Relaxed structures from a DFT study of Pt on Si's site in Si (Fd-3m)

They can include metastable forms and reference structures, such as a clean host or a free molecule. Learned potentials proposed many of the starting structures, and made any amorphous part.

A periodic cell (PtSi127), relaxed in r2SCAN:
128
Lattice="10.8887 -10.8887 0 10.8887 0 10.8887 0 -10.8887 10.8887" pbc="T T T"
Si 10.191 -8.85 2.044
Si 7.477 -6.117 2.048
Si 4.756 -3.395 2.044
Si 2.029 -0.644 1.994
Si 11.568 -12.908 3.379
Si 8.841 -10.208 3.406
Si 6.121 -7.482 3.407
Si 3.399 -4.759 3.403
Si 10.21 -11.566 4.76
Si 12.93 -8.85 4.764
Si 7.479 -8.842 4.771
Si 4.755 -6.123 4.768
Si 10.204 -6.122 4.764
Si 2.038 -3.392 4.753
Si 7.484 -3.396 4.767
Si 4.759 -0.68 4.757
Si 11.567 -15.649 6.124
Si 8.855 -12.93 6.129
Si 14.289 -12.929 6.117
Si 6.123 -10.21 6.13
Si 11.569 -10.209 6.128
Si 3.397 -7.486 6.133
Si 8.844 -7.483 6.126
Si 6.12 -4.76 6.122
Si 10.212 -14.293 7.491
Si 7.49 -11.569 7.487
Si 12.932 -11.571 7.485
Si 4.767 -8.842 7.488
Si 10.206 -8.845 7.486
Si 15.653 -8.849 7.49
Si 2.039 -6.125 7.492
Si 7.48 -6.12 7.485
Si 12.93 -6.128 7.49
Si 4.76 -3.401 7.484
Si 10.204 -3.401 7.494
Si 7.479 -0.682 7.486
Si 14.29 -15.653 8.85
Si 6.134 -12.935 8.848
Si 17.012 -12.931 8.85
Si 11.578 -18.395 8.873
Si 8.854 -15.659 8.852
Si 11.571 -12.928 8.851
Si 3.409 -10.21 8.856
Si 8.851 -10.209 8.85
Si 14.291 -10.21 8.85
Si 6.125 -7.484 8.853
Si 11.569 -7.49 8.852
Si 8.843 -4.764 8.853
Si 10.214 -17.022 10.215
Si 7.493 -14.294 10.212
Si 12.93 -14.292 10.211
Si 4.774 -11.571 10.206
Si 10.207 -11.572 10.214
Si 15.655 -11.568 10.211
Si 2.067 -8.864 10.239
Si 18.375 -8.851 10.211
Si 7.488 -8.848 10.209
Si 12.933 -8.847 10.213
Si 4.768 -6.118 10.206
Si 10.21 -6.123 10.209
Si 15.652 -6.129 10.212
Si 7.477 -3.408 10.207
Si 12.932 -3.408 10.209
Si 10.2 -0.685 10.234
Pt 11.542 -21.074 11.553
Si 8.842 -18.375 11.569
Si 14.302 -18.372 11.576
Si 11.571 -15.655 11.572
Si 17.013 -15.654 11.572
Si 6.119 -15.647 11.565
Si 3.397 -12.92 11.558
Si 8.848 -12.932 11.579
Si 14.295 -12.932 11.57
Si 19.727 -12.936 11.574
Si 6.127 -10.207 11.571
Si 11.57 -10.209 11.572
Si 17.017 -10.21 11.573
Si 8.848 -7.485 11.569
Si 14.293 -7.487 11.577
Si 11.568 -4.763 11.573
Si 12.931 -17.017 12.929
Si 10.212 -14.293 12.934
Si 15.654 -14.295 12.93
Si 7.486 -11.567 12.933
Si 12.933 -11.571 12.931
Si 18.374 -11.571 12.932
Si 15.655 -8.85 12.934
Si 4.771 -8.843 12.932
Si 10.208 -8.847 12.931
Si 7.488 -6.123 12.929
Si 12.929 -6.124 12.932
Si 10.206 -3.4 12.929
Si 14.285 -21.091 14.278
Si 11.571 -18.384 14.286
Si 17.02 -18.373 14.295
Si 14.296 -15.659 14.294
Si 19.739 -15.654 14.294
Si 8.843 -15.648 14.293
Si 6.122 -12.928 14.29
Si 11.572 -12.93 14.295
Si 17.016 -12.936 14.296
Si 8.849 -10.208 14.295
Si 14.294 -10.211 14.294
Si 11.57 -7.488 14.293
Si 15.656 -17.019 15.658
Si 12.933 -14.294 15.652
Si 18.382 -14.292 15.657
Si 10.21 -11.569 15.655
Si 15.654 -11.572 15.656
Si 7.489 -8.848 15.657
Si 12.932 -8.849 15.653
Si 10.21 -6.127 15.656
Si 17.009 -21.093 17.012
Si 14.291 -18.378 17.018
Si 19.745 -18.382 17.022
Si 11.572 -15.651 17.018
Si 17.02 -15.657 17.018
Si 8.847 -12.926 17.02
Si 14.293 -12.934 17.019
Si 11.571 -10.209 17.017
Si 18.383 -17.02 18.379
Si 15.657 -14.294 18.377
Si 12.932 -11.567 18.38
Si 10.216 -8.855 18.389
Si 19.739 -21.102 19.749
Si 17.016 -18.377 19.738
Si 14.295 -15.656 19.737
Si 11.573 -12.922 19.754

A periodic cell (PtSi127, charge +2), relaxed in r2SCAN:
128
Lattice="10.8887 -10.8887 0 10.8887 0 10.8887 0 -10.8887 10.8887" pbc="T T T"
Si 10.199 -8.839 2.053
Si 7.485 -6.123 2.055
Si 4.769 -3.406 2.056
Si 2.053 -0.692 2.055
Si 11.546 -12.936 3.407
Si 8.841 -10.229 3.406
Si 6.119 -7.489 3.395
Si 3.4 -4.771 3.396
Si 10.21 -11.566 4.772
Si 7.479 -8.83 4.768
Si 12.929 -8.848 4.771
Si 4.766 -6.124 4.765
Si 10.193 -6.118 4.767
Si 2.06 -3.411 4.769
Si 7.487 -3.404 4.766
Si 4.773 -0.699 4.769
Si 11.556 -15.654 6.124
Si 8.844 -12.933 6.122
Si 14.286 -12.924 6.13
Si 6.123 -10.219 6.124
Si 11.57 -10.207 6.126
Si 3.397 -7.492 6.117
Si 8.854 -7.491 6.128
Si 6.126 -4.764 6.125
Si 10.209 -14.288 7.485
Si 7.489 -11.569 7.484
Si 12.927 -11.564 7.49
Si 10.213 -8.85 7.49
Si 4.766 -8.832 7.483
Si 15.65 -8.846 7.483
Si 2.058 -6.124 7.484
Si 7.487 -6.124 7.483
Si 12.931 -6.126 7.483
Si 4.766 -3.404 7.483
Si 10.195 -3.405 7.483
Si 7.485 -0.697 7.483
Si 11.542 -18.372 8.843
Si 8.842 -15.648 8.837
Si 6.129 -12.935 8.838
Si 11.567 -12.928 8.845
Si 3.407 -10.234 8.843
Si 8.849 -10.211 8.844
Si 14.291 -10.204 8.845
Si 6.133 -7.491 8.85
Si 11.574 -7.486 8.844
Si 8.854 -4.771 8.85
Si 14.285 -15.644 8.851
Si 17.006 -12.923 8.851
Si 10.205 -17 10.207
Si 7.488 -14.29 10.206
Si 12.925 -14.285 10.211
Si 4.777 -11.572 10.207
Si 10.21 -11.567 10.207
Si 15.646 -11.562 10.21
Si 7.494 -8.853 10.21
Si 2.054 -8.837 10.2
Si 12.929 -8.848 10.207
Si 18.363 -8.843 10.206
Si 4.769 -6.121 10.19
Si 10.216 -6.131 10.209
Si 15.652 -6.125 10.206
Si 7.482 -3.408 10.189
Si 12.934 -3.413 10.206
Si 10.197 -0.692 10.201
Si 8.848 -18.374 11.545
Si 3.405 -12.931 11.545
Pt 11.573 -21.098 11.566
Si 14.298 -18.368 11.595
Si 6.126 -15.652 11.557
Si 17.014 -15.653 11.581
Si 11.566 -15.647 11.568
Si 8.849 -12.93 11.563
Si 14.29 -12.928 11.568
Si 19.728 -12.937 11.595
Si 6.132 -10.212 11.567
Si 11.57 -10.208 11.566
Si 17.009 -10.203 11.566
Si 8.85 -7.487 11.567
Si 14.292 -7.486 11.562
Si 11.574 -4.768 11.566
Si 12.927 -17.002 12.929
Si 10.21 -14.284 12.926
Si 15.649 -14.288 12.929
Si 7.495 -11.568 12.926
Si 12.93 -11.568 12.927
Si 18.362 -11.564 12.928
Si 4.779 -8.851 12.928
Si 10.21 -8.848 12.926
Si 15.646 -8.848 12.925
Si 7.491 -6.128 12.928
Si 12.93 -6.132 12.925
Si 10.213 -3.416 12.927
Si 14.299 -21.074 14.295
Si 11.591 -18.369 14.294
Si 17.017 -18.37 14.292
Si 19.733 -15.653 14.291
Si 8.852 -15.646 14.285
Si 14.295 -15.649 14.292
Si 6.134 -12.927 14.285
Si 11.572 -12.929 14.288
Si 17.012 -12.933 14.291
Si 8.85 -10.205 14.287
Si 14.291 -10.21 14.288
Si 11.568 -7.487 14.287
Si 15.653 -17.013 15.648
Si 12.93 -14.29 15.648
Si 18.375 -14.291 15.648
Si 10.212 -11.566 15.644
Si 15.652 -11.569 15.648
Si 12.927 -8.851 15.644
Si 7.489 -8.847 15.646
Si 10.209 -6.127 15.646
Si 17.016 -21.083 17.012
Si 14.296 -18.369 17.011
Si 19.732 -18.369 17.006
Si 11.58 -15.651 17.012
Si 17.013 -15.652 17.009
Si 8.855 -12.924 17.007
Si 14.296 -12.934 17.006
Si 11.57 -10.209 17.008
Si 18.375 -17.013 18.37
Si 15.653 -14.291 18.37
Si 12.931 -11.571 18.362
Si 10.208 -8.847 18.36
Si 19.734 -21.07 19.732
Si 17.009 -18.368 19.726
Si 14.296 -15.656 19.727
Si 11.593 -12.932 19.732

A periodic cell (PtSi127, charge -2), relaxed in r2SCAN:
128
Lattice="10.8887 -10.8887 0 10.8887 0 10.8887 0 -10.8887 10.8887" pbc="T T T"
Si 10.213 -9.023 2.025
Si 7.508 -6.153 2.016
Si 4.757 -3.381 2.024
Si 2.062 -0.546 2.1
Si 11.611 -12.872 3.397
Si 8.816 -10.211 3.435
Si 6.13 -7.484 3.394
Si 3.406 -4.743 3.397
Si 10.227 -6.157 4.739
Si 4.764 -6.119 4.747
Si 7.5 -3.417 4.749
Si 10.204 -11.573 4.769
Si 12.944 -8.851 4.767
Si 7.475 -8.848 4.773
Si 2.033 -3.39 4.756
Si 4.795 -0.686 4.787
Si 11.584 -15.652 6.118
Si 8.854 -12.936 6.135
Si 14.297 -12.935 6.123
Si 6.13 -10.214 6.112
Si 11.571 -10.209 6.124
Si 3.41 -7.482 6.113
Si 8.85 -7.485 6.118
Si 6.128 -4.765 6.116
Si 7.458 -0.685 7.449
Si 10.21 -14.312 7.492
Si 7.487 -11.571 7.488
Si 12.931 -11.574 7.485
Si 4.797 -8.843 7.454
Si 10.214 -8.843 7.485
Si 15.65 -8.843 7.484
Si 2.035 -6.135 7.479
Si 7.501 -6.114 7.483
Si 12.931 -6.1 7.495
Si 4.76 -3.413 7.487
Si 10.222 -3.38 7.492
Si 11.612 -18.427 8.844
Si 14.293 -15.673 8.841
Si 11.573 -12.942 8.847
Si 17.012 -12.934 8.837
Si 3.45 -10.189 8.8
Si 8.851 -10.205 8.846
Si 14.29 -10.209 8.845
Si 6.136 -7.48 8.835
Si 11.568 -7.471 8.848
Si 8.852 -4.743 8.843
Si 8.865 -15.688 8.862
Si 6.129 -12.929 8.857
Si 10.224 -17.084 10.207
Si 7.494 -14.309 10.204
Si 12.928 -14.315 10.208
Si 4.761 -11.559 10.204
Si 10.211 -11.576 10.205
Si 15.651 -11.574 10.206
Si 2.056 -8.951 10.167
Si 7.492 -8.841 10.207
Si 12.931 -8.84 10.206
Si 18.367 -8.848 10.191
Si 4.76 -6.144 10.211
Si 10.216 -6.099 10.211
Si 15.64 -6.099 10.205
Si 7.495 -3.386 10.213
Si 12.916 -3.32 10.223
Si 10.153 -0.525 10.181
Pt 11.602 -21.134 11.537
Si 14.276 -18.439 11.522
Si 17.013 -15.652 11.549
Si 19.747 -12.862 11.527
Si 8.882 -18.458 11.59
Si 6.129 -15.655 11.578
Si 11.572 -15.695 11.562
Si 3.379 -12.851 11.612
Si 8.852 -12.942 11.568
Si 14.289 -12.943 11.563
Si 6.129 -10.204 11.566
Si 11.569 -10.207 11.565
Si 17.012 -10.21 11.563
Si 8.852 -7.469 11.565
Si 14.287 -7.471 11.568
Si 11.569 -4.718 11.567
Si 12.926 -17.082 12.912
Si 10.217 -14.316 12.918
Si 15.645 -14.313 12.926
Si 7.491 -11.571 12.923
Si 12.931 -11.575 12.925
Si 18.367 -11.571 12.935
Si 4.765 -8.848 12.931
Si 10.21 -8.838 12.926
Si 15.652 -8.843 12.921
Si 7.494 -6.1 12.927
Si 12.927 -6.097 12.921
Si 10.222 -3.325 12.916
Si 14.351 -21.105 14.346
Si 11.545 -18.461 14.251
Si 17.021 -18.366 14.277
Si 8.854 -15.68 14.279
Si 14.274 -15.689 14.27
Si 19.754 -15.608 14.267
Si 6.133 -12.935 14.29
Si 11.568 -12.942 14.282
Si 17.001 -12.937 14.282
Si 8.85 -10.207 14.285
Si 14.29 -10.205 14.284
Si 11.572 -7.469 14.283
Si 12.932 -14.31 15.64
Si 10.213 -11.571 15.645
Si 15.648 -11.573 15.647
Si 7.487 -8.841 15.645
Si 12.928 -8.842 15.644
Si 10.207 -6.1 15.636
Si 15.654 -17.017 15.65
Si 18.374 -14.285 15.651
Si 17.014 -21.093 17.008
Si 14.283 -18.364 17.022
Si 19.743 -18.364 16.997
Si 11.556 -15.654 17.005
Si 17.012 -15.65 17.012
Si 8.847 -12.933 17.003
Si 14.28 -12.932 17.006
Si 11.569 -10.205 17.007
Si 18.374 -17.016 18.372
Si 15.652 -14.281 18.374
Si 12.938 -11.558 18.373
Si 10.201 -8.842 18.364
Si 19.677 -21.098 19.669
Si 17 -18.363 19.74
Si 14.269 -15.604 19.755
Si 11.531 -12.844 19.76

A periodic cell (PtSi127, charge -1, atomic moments summing to 0.5 μB), relaxed in r2SCAN:
128
Lattice="10.8887 -10.8887 0 10.8887 0 10.8887 0 -10.8887 10.8887" pbc="T T T"
Si 10.257 -8.892 1.985
Si 7.494 -6.133 2.027
Si 4.763 -3.401 2.036
Si 2.025 -0.646 2.044
Si 11.588 -12.922 3.395
Si 8.872 -10.208 3.374
Si 6.135 -7.489 3.395
Si 3.404 -4.76 3.401
Si 7.5 -8.854 4.75
Si 10.214 -11.57 4.753
Si 12.934 -8.851 4.754
Si 4.768 -6.127 4.756
Si 10.218 -6.138 4.75
Si 2.038 -3.4 4.76
Si 7.49 -3.408 4.756
Si 4.766 -0.676 4.763
Si 11.573 -15.647 6.12
Si 8.851 -12.923 6.122
Si 14.292 -12.929 6.119
Si 6.128 -10.204 6.118
Si 11.57 -10.207 6.12
Si 3.406 -7.482 6.125
Si 8.853 -7.49 6.114
Si 6.126 -4.765 6.12
Si 10.208 -14.29 7.484
Si 7.484 -11.566 7.486
Si 12.931 -11.569 7.483
Si 4.764 -8.849 7.486
Si 10.21 -8.847 7.484
Si 15.651 -8.846 7.485
Si 2.036 -6.119 7.476
Si 7.491 -6.128 7.477
Si 12.928 -6.12 7.487
Si 4.763 -3.401 7.482
Si 10.212 -3.402 7.485
Si 7.476 -0.675 7.471
Si 11.585 -18.376 8.846
Si 14.293 -15.656 8.839
Si 11.573 -12.932 8.847
Si 17.017 -12.93 8.838
Si 8.846 -10.204 8.847
Si 14.293 -10.21 8.847
Si 6.126 -7.483 8.839
Si 11.567 -7.482 8.848
Si 8.847 -4.762 8.839
Si 8.851 -15.651 8.852
Si 6.117 -12.919 8.855
Si 3.382 -10.193 8.865
Si 10.213 -17.022 10.204
Si 7.483 -14.288 10.208
Si 12.934 -14.295 10.207
Si 4.747 -11.561 10.217
Si 10.21 -11.568 10.206
Si 15.656 -11.573 10.207
Si 18.383 -8.852 10.205
Si 2.021 -8.833 10.23
Si 7.484 -8.842 10.208
Si 12.93 -8.847 10.207
Si 4.77 -6.121 10.204
Si 10.206 -6.119 10.208
Si 15.65 -6.119 10.208
Si 7.482 -3.407 10.203
Si 12.923 -3.379 10.218
Si 10.182 -0.656 10.214
Pt 11.585 -21.124 11.531
Si 8.868 -18.394 11.572
Si 14.293 -18.373 11.555
Si 6.127 -15.653 11.572
Si 11.572 -15.658 11.566
Si 17.013 -15.65 11.566
Si 3.391 -12.913 11.593
Si 8.848 -12.929 11.569
Si 14.294 -12.933 11.569
Si 19.733 -12.929 11.552
Si 6.122 -10.204 11.568
Si 11.569 -10.207 11.571
Si 17.017 -10.209 11.566
Si 8.845 -7.481 11.569
Si 14.291 -7.485 11.569
Si 11.566 -4.755 11.569
Si 12.936 -17.019 12.927
Si 10.212 -14.294 12.927
Si 15.656 -14.293 12.935
Si 7.485 -11.566 12.928
Si 12.932 -11.571 12.931
Si 18.38 -11.572 12.925
Si 4.755 -8.846 12.929
Si 10.207 -8.843 12.932
Si 15.654 -8.849 12.928
Si 7.484 -6.119 12.932
Si 12.929 -6.12 12.929
Si 10.21 -3.386 12.927
Si 14.295 -21.11 14.291
Si 11.57 -18.398 14.264
Si 17.011 -18.375 14.288
Si 8.852 -15.663 14.283
Si 14.29 -15.653 14.291
Si 19.739 -15.643 14.287
Si 6.124 -12.93 14.29
Si 11.569 -12.931 14.293
Si 17.017 -12.926 14.291
Si 8.847 -10.207 14.293
Si 14.292 -10.207 14.293
Si 11.57 -7.482 14.293
Si 15.653 -17.012 15.655
Si 12.933 -14.29 15.657
Si 18.375 -14.29 15.656
Si 10.208 -11.569 15.656
Si 15.652 -11.57 15.657
Si 7.485 -8.843 15.653
Si 12.931 -8.845 15.656
Si 10.206 -6.119 15.653
Si 17.009 -21.097 17.007
Si 14.286 -18.375 17.012
Si 19.739 -18.375 17.017
Si 11.565 -15.654 17.007
Si 17.012 -15.65 17.019
Si 8.844 -12.933 17.012
Si 14.286 -12.923 17.024
Si 11.568 -10.205 17.017
Si 18.376 -17.013 18.38
Si 15.65 -14.287 18.383
Si 12.923 -11.562 18.389
Si 10.209 -8.848 18.384
Si 19.728 -21.111 19.726
Si 17.014 -18.376 19.741
Si 14.281 -15.64 19.745
Si 11.551 -12.908 19.753

A periodic cell (PtSi127, charge +1, atomic moments summing to 0.5 μB), relaxed in r2SCAN:
128
Lattice="10.8887 -10.8887 0 10.8887 0 10.8887 0 -10.8887 10.8887" pbc="T T T"
Si 7.488 -6.126 2.041
Si 4.757 -3.395 2.036
Si 2.015 -0.654 2.009
Si 10.22 -8.855 2.053
Si 11.544 -12.917 3.382
Si 8.847 -10.226 3.398
Si 6.124 -7.486 3.396
Si 3.4 -4.76 3.393
Si 2.044 -3.395 4.749
Si 4.756 -0.681 4.749
Si 10.206 -11.57 4.77
Si 7.485 -8.841 4.758
Si 12.93 -8.844 4.77
Si 4.763 -6.12 4.759
Si 10.204 -6.123 4.758
Si 7.483 -3.401 4.757
Si 11.564 -15.648 6.118
Si 8.845 -12.936 6.127
Si 14.288 -12.926 6.113
Si 6.128 -10.215 6.12
Si 11.569 -10.208 6.124
Si 3.403 -7.486 6.12
Si 8.849 -7.487 6.117
Si 6.126 -4.763 6.118
Si 10.21 -14.292 7.487
Si 7.488 -11.568 7.485
Si 12.931 -11.57 7.481
Si 4.771 -8.839 7.479
Si 10.208 -8.846 7.481
Si 15.653 -8.85 7.488
Si 2.051 -6.122 7.482
Si 7.487 -6.125 7.478
Si 12.929 -6.127 7.485
Si 4.763 -3.401 7.473
Si 10.202 -3.408 7.479
Si 7.484 -0.688 7.483
Si 8.847 -15.655 8.845
Si 14.292 -15.646 8.843
Si 6.13 -12.935 8.842
Si 11.57 -12.928 8.842
Si 17.009 -12.931 8.842
Si 3.41 -10.22 8.844
Si 8.851 -10.208 8.842
Si 14.289 -10.21 8.843
Si 6.131 -7.487 8.844
Si 11.569 -7.489 8.843
Si 8.849 -4.767 8.842
Si 11.564 -18.38 8.853
Si 10.217 -17.007 10.21
Si 7.492 -14.29 10.207
Si 12.932 -14.286 10.203
Si 4.778 -11.565 10.204
Si 10.21 -11.568 10.204
Si 15.648 -11.571 10.203
Si 18.37 -8.856 10.211
Si 2.086 -8.83 10.216
Si 7.493 -8.846 10.203
Si 12.929 -8.849 10.204
Si 4.776 -6.113 10.194
Si 10.208 -6.13 10.203
Si 15.652 -6.131 10.208
Si 7.476 -3.413 10.194
Si 12.926 -3.417 10.203
Si 10.194 -0.724 10.215
Pt 11.549 -21.076 11.524
Si 3.389 -12.917 11.538
Si 8.857 -18.383 11.551
Si 14.313 -18.355 11.583
Si 6.124 -15.65 11.556
Si 17.015 -15.652 11.578
Si 11.573 -15.643 11.567
Si 8.851 -12.927 11.567
Si 14.289 -12.927 11.567
Si 19.718 -12.95 11.583
Si 6.135 -10.205 11.566
Si 11.569 -10.208 11.566
Si 17.003 -10.211 11.568
Si 8.851 -7.489 11.567
Si 14.289 -7.489 11.567
Si 11.567 -4.773 11.567
Si 12.933 -17.002 12.928
Si 10.21 -14.287 12.929
Si 15.649 -14.287 12.927
Si 7.491 -11.567 12.928
Si 12.928 -11.568 12.929
Si 18.363 -11.57 12.927
Si 4.781 -8.841 12.927
Si 10.21 -8.849 12.929
Si 15.648 -8.848 12.93
Si 7.491 -6.129 12.928
Si 12.929 -6.129 12.929
Si 10.203 -3.419 12.927
Si 14.279 -21.07 14.27
Si 11.588 -18.372 14.288
Si 17.021 -18.37 14.298
Si 8.848 -15.651 14.285
Si 19.732 -15.66 14.297
Si 14.295 -15.647 14.294
Si 6.122 -12.926 14.281
Si 11.57 -12.928 14.291
Si 17.01 -12.933 14.293
Si 8.851 -10.207 14.291
Si 14.289 -10.209 14.29
Si 11.569 -7.488 14.291
Si 15.652 -17.013 15.653
Si 12.93 -14.289 15.652
Si 18.374 -14.291 15.651
Si 10.209 -11.569 15.652
Si 15.65 -11.568 15.651
Si 7.491 -8.848 15.653
Si 12.931 -8.847 15.651
Si 10.21 -6.13 15.653
Si 17.01 -21.091 17.007
Si 14.297 -18.373 17.017
Si 19.737 -18.376 17.017
Si 11.575 -15.654 17.009
Si 17.015 -15.653 17.013
Si 8.848 -12.93 17.01
Si 14.292 -12.93 17.013
Si 11.57 -10.209 17.011
Si 18.376 -17.015 18.375
Si 15.652 -14.292 18.373
Si 12.928 -11.567 18.372
Si 10.215 -8.852 18.375
Si 19.743 -21.09 19.742
Si 17.017 -18.376 19.735
Si 14.297 -15.658 19.732
Si 11.581 -12.937 19.731

A periodic cell (PtSi53, charge +2), relaxed in HSE06:
54
Lattice="8.1665 -8.1665 0 8.1665 0 8.1665 0 -8.1665 8.1665" pbc="T T T"
Si 7.442 -6.064 2.091
Si 4.771 -3.395 2.095
Si 2.105 -0.721 2.091
Si 8.813 -10.218 3.425
Si 6.111 -7.514 3.425
Si 3.396 -4.771 3.416
Si 7.499 -8.829 4.782
Si 4.759 -6.097 4.79
Si 10.213 -6.122 4.784
Si 2.073 -3.403 4.788
Si 7.467 -3.387 4.788
Si 4.783 -0.696 4.788
Si 8.803 -12.929 6.136
Si 6.133 -10.202 6.118
Si 3.404 -7.527 6.138
Si 8.856 -7.476 6.142
Si 11.573 -10.195 6.15
Si 6.134 -4.762 6.15
Si 7.497 -11.532 7.489
Si 4.804 -8.836 7.487
Si 10.213 -8.834 7.492
Si 2.047 -6.119 7.49
Si 7.499 -6.118 7.492
Si 12.908 -6.116 7.488
Si 4.772 -3.394 7.484
Si 10.216 -3.422 7.49
Si 7.491 -0.674 7.481
Si 6.113 -12.901 8.799
Si 3.433 -10.219 8.799
Pt 8.851 -15.649 8.92
Si 11.577 -12.926 8.866
Si 8.859 -10.191 8.857
Si 14.298 -10.197 8.868
Si 6.145 -7.476 8.856
Si 11.566 -7.478 8.857
Si 8.853 -4.763 8.857
Si 10.222 -11.548 10.197
Si 7.501 -8.834 10.207
Si 12.925 -8.837 10.201
Si 4.79 -6.113 10.2
Si 10.211 -6.119 10.208
Si 7.493 -3.403 10.199
Si 11.602 -15.601 11.59
Si 8.902 -12.9 11.59
Si 14.294 -12.91 11.571
Si 6.148 -10.184 11.579
Si 11.587 -10.208 11.571
Si 8.856 -7.477 11.568
Si 12.94 -11.559 12.929
Si 10.221 -8.837 12.905
Si 7.494 -6.113 12.905
Si 14.304 -15.59 14.298
Si 11.58 -12.917 14.284
Si 8.911 -10.195 14.297

A periodic cell (PtSi53, charge +1, net moment 1 μB), relaxed in HSE06:
54
Lattice="8.1665 -8.1665 0 8.1665 0 8.1665 0 -8.1665 8.1665" pbc="T T T"
Si 7.476 -6.138 2.025
Si 2.034 -0.682 2.023
Si 4.765 -3.401 2.059
Si 8.821 -10.213 3.388
Si 6.114 -7.51 3.389
Si 3.396 -4.77 3.399
Si 7.489 -8.842 4.753
Si 4.767 -6.111 4.756
Si 10.205 -6.129 4.754
Si 2.056 -3.399 4.758
Si 7.472 -3.402 4.761
Si 4.763 -0.692 4.759
Si 8.844 -12.928 6.137
Si 6.131 -10.206 6.111
Si 11.565 -10.202 6.127
Si 3.411 -7.486 6.136
Si 8.846 -7.486 6.118
Si 6.128 -4.769 6.127
Si 7.499 -11.547 7.474
Si 4.791 -8.835 7.471
Si 10.203 -8.843 7.475
Si 2.12 -6.057 7.522
Si 7.492 -6.128 7.475
Si 12.902 -6.132 7.473
Si 4.765 -3.401 7.463
Si 10.2 -3.425 7.475
Si 7.419 -0.738 7.553
Pt 8.854 -15.643 8.775
Si 6.12 -12.926 8.787
Si 3.409 -10.209 8.787
Si 6.139 -7.483 8.849
Si 11.554 -7.488 8.849
Si 8.845 -4.775 8.85
Si 11.616 -12.889 8.868
Si 14.244 -10.251 8.876
Si 8.85 -10.196 8.85
Si 10.218 -11.548 10.197
Si 12.903 -8.853 10.203
Si 7.496 -8.837 10.208
Si 4.791 -6.115 10.2
Si 10.2 -6.131 10.208
Si 7.479 -3.424 10.201
Si 11.573 -15.625 11.548
Si 8.876 -12.931 11.547
Si 14.297 -12.933 11.591
Si 6.134 -10.199 11.566
Si 11.562 -10.207 11.591
Si 8.848 -7.486 11.585
Si 12.931 -11.568 12.93
Si 10.208 -8.836 12.944
Si 7.494 -6.129 12.943
Si 14.293 -15.641 14.31
Si 11.563 -12.933 14.276
Si 8.861 -10.2 14.311

A periodic cell (PtSi53), relaxed in HSE06:
54
Lattice="8.1665 -8.1665 0 8.1665 0 8.1665 0 -8.1665 8.1665" pbc="T T T"
Si 1.969 -0.62 1.949
Si 7.534 -6.209 1.951
Si 4.767 -3.399 2.031
Si 8.836 -10.191 3.351
Si 6.134 -7.496 3.356
Si 3.405 -4.76 3.391
Si 7.486 -8.846 4.731
Si 4.783 -6.12 4.73
Si 10.206 -6.128 4.735
Si 2.044 -3.386 4.733
Si 7.487 -3.408 4.746
Si 4.753 -0.681 4.743
Si 6.137 -10.199 6.115
Si 11.56 -10.201 6.111
Si 8.844 -7.487 6.105
Si 6.134 -4.772 6.11
Si 8.899 -12.921 6.16
Si 3.424 -7.432 6.153
Si 4.763 -3.404 7.441
Si 7.509 -11.55 7.47
Si 4.788 -8.825 7.467
Si 10.201 -8.842 7.471
Si 7.492 -6.129 7.471
Si 12.904 -6.139 7.474
Si 10.193 -3.424 7.475
Si 2.185 -6.002 7.588
Si 7.362 -0.784 7.656
Pt 8.861 -15.636 8.624
Si 6.14 -12.944 8.786
Si 3.392 -10.19 8.785
Si 11.661 -12.84 8.887
Si 14.191 -10.306 8.896
Si 8.852 -10.194 8.856
Si 6.142 -7.481 8.856
Si 11.552 -7.493 8.856
Si 8.841 -4.779 8.857
Si 10.224 -11.538 10.214
Si 12.89 -8.866 10.22
Si 7.499 -8.835 10.219
Si 4.799 -6.107 10.214
Si 10.197 -6.135 10.219
Si 7.467 -3.439 10.219
Si 11.551 -15.641 11.517
Si 8.858 -12.955 11.515
Si 14.311 -12.955 11.632
Si 6.126 -10.207 11.563
Si 11.542 -10.191 11.632
Si 8.848 -7.486 11.612
Si 12.93 -11.569 12.943
Si 10.196 -8.822 13.003
Si 7.509 -6.141 13.003
Si 14.289 -15.688 14.341
Si 11.556 -12.941 14.28
Si 8.814 -10.197 14.348

A periodic cell (PtSi53, charge -1, net moment 1 μB), relaxed in HSE06:
54
Lattice="8.1665 -8.1665 0 8.1665 0 8.1665 0 -8.1665 8.1665" pbc="T T T"
Si 7.587 -6.252 2.007
Si 4.761 -3.397 2.01
Si 1.921 -0.555 2.008
Si 8.843 -10.176 3.379
Si 6.139 -7.485 3.384
Si 3.406 -4.752 3.394
Si 4.778 -6.118 4.735
Si 2.038 -3.381 4.735
Si 7.485 -3.408 4.741
Si 4.749 -0.676 4.74
Si 7.477 -8.848 4.761
Si 10.211 -6.114 4.762
Si 8.9 -12.918 6.134
Si 6.123 -10.204 6.141
Si 11.567 -10.205 6.118
Si 8.843 -7.482 6.124
Si 3.415 -7.427 6.129
Si 6.12 -4.757 6.119
Si 7.506 -11.571 7.474
Si 4.759 -8.819 7.473
Si 10.206 -8.844 7.481
Si 7.482 -6.117 7.481
Si 12.928 -6.138 7.475
Si 2.137 -6.039 7.528
Si 4.762 -3.396 7.474
Si 10.186 -3.392 7.477
Si 7.399 -0.74 7.566
Pt 8.856 -15.634 8.649
Si 6.175 -12.982 8.824
Si 11.617 -12.879 8.848
Si 3.346 -10.145 8.824
Si 8.85 -10.205 8.858
Si 14.238 -10.25 8.854
Si 6.123 -7.475 8.858
Si 11.565 -7.487 8.858
Si 8.837 -4.757 8.858
Si 10.22 -11.563 10.212
Si 12.919 -8.858 10.216
Si 7.489 -8.837 10.211
Si 4.768 -6.103 10.213
Si 10.2 -6.123 10.21
Si 7.469 -3.399 10.215
Si 11.545 -15.642 11.548
Si 8.847 -12.956 11.543
Si 14.305 -12.94 11.604
Si 6.116 -10.21 11.561
Si 11.548 -10.191 11.605
Si 8.844 -7.481 11.595
Si 12.928 -11.564 12.938
Si 10.196 -8.827 12.978
Si 7.498 -6.129 12.978
Si 14.282 -15.692 14.305
Si 11.564 -12.924 14.305
Si 8.798 -10.2 14.312
